MgTiRuIr (F-43m)

This crystal was derived from MgTaRuIr (F-43m) by replacing Ta by Ti.

VASP relaxed the cell in r2SCAN, with PBE PAW potentials (Mg, Ti_sv, Ru_pv, Ir), a 450 eV cutoff, Gaussian smearing of 0.1 eV. A copy was also relaxed with PBEsol (Quantum ESPRESSO).

Computing times, on virtual CPUs of a shared Intel Xeon server
Method | k-points | One run
r2SCAN (VASP) | 10×10×10 | not given
PBEsol (Quantum ESPRESSO) | 10×10×10 | 2.4 min on 1 CPU
mTASK (VASP) | 10×10×10 | not given
TPSS (VASP) | 10×10×10 | not given
One run is the wall time to compute the 4-atom cell from scratch, at fixed geometry with those k-points, plus any analysis of its bands, orbitals and charges, which differs between methods.

The thermal expansion is from quasi-harmonic theory to first order, for the perfect crystal. Against 74 measured crystals, r2SCAN's mean coefficient was typically 10% off, and one time in ten 30% or more. PBEsol's was no worse, at 9% and 21%. The phonons were computed in supercells, with k-meshes of their own and a smearing of 0.3 eV. The heat capacity is that of harmonic phonons and any free electrons at the static lattice, with the work of expansion. Against 65 measured crystals, the heat capacity in r2SCAN or PBEsol was typically 1.5% off, and one time in ten 5% or more.

The crystal is cubic (F-43m). Its primitive cell in extended XYZ format, in Å:
4
Lattice="0 3.0758 3.0758 3.0758 0 3.0758 3.0758 3.0758 0" pbc="T T T"
Mg 0 0 0
Ru 4.614 4.614 4.614
Ti 3.076 3.076 3.076
Ir 1.538 1.538 1.538

At 0 K, r2SCAN finds no imaginary vibration at the zone centre.

Property | r2SCAN | PBEsol
Formation energy (eV/atom) | −0.647 | −0.514
Volume per atom (Å³) | 14.55 | 14.31
Mean linear thermal expansion coefficient at 300 K (10⁻⁶/K) | 7.79 | n/a
Heat capacity at constant pressure at 300 K (J/(K·mol of atoms)) | 23.4 | n/a

It has no band gap in r2SCAN, and the states at the Fermi level are mainly Ru d, Ti d and Ir d.